ZnIn2P2Cl2 (R3m)

This crystal was derived from ZnIn2P2Br2 (R3m; itself made from ZnIn2S4 by substitution) by replacing Br by Cl.

Structure relaxed by rVV10 in our DFT code.

Computing times, on virtual CPUs of a shared Intel Xeon (Granite Rapids) server
Method | k-points | One run
rVV10 (our DFT code) | 9×9×9 | 2.6 min on 6 CPUs
One run is the wall time to compute the 14-atom cell from scratch, at fixed geometry with those k-points, plus any analysis of its bands, orbitals and charges, which differs between methods.

A machine-learned potential finds that this structure, once disturbed, distorts and gains at least 162 meV per atom. The density of states is a broadened average over interpolated bands, and can be 20% or more from the value at the Fermi level itself. The formation energy's elemental references include orthorhombic P. The geometry comes from the rVV10 functional, which tends to make lattice constants too large, by up to about 3%.

Method | Formation energy (eV/atom) | Volume per atom (Å³) | Density of states within 0.4 eV of E_F (states/eV per atom)
rVV10 | −0.417 | 26.49 | 0.35

It has no band gap in rVV10. Local-orbital LDA in the program SIESTA disagrees on the volume per atom, giving 24.63 Å³.

The crystal is trigonal (R3m). Its primitive cell in extended XYZ format, in Å:
14
Lattice="-4.2103 0 0 2.1051 -3.6462 0 2.1051 1.2154 24.1605" pbc="T T T"
P -2.105 -1.215 9.541
P 0 -2.431 3.291
P 2.105 -1.215 14.505
P 0 0 0.704
Zn -2.105 -1.215 12.066
Zn 0 -2.431 0.796
Cl 2.105 -1.215 22.048
Cl 0 -2.431 17.318
Cl 0 0 12
Cl 0 0 6.157
In 0 0 8.794
In 0 -2.431 20.342
In -2.105 -1.215 4.18
In 0 0 15.432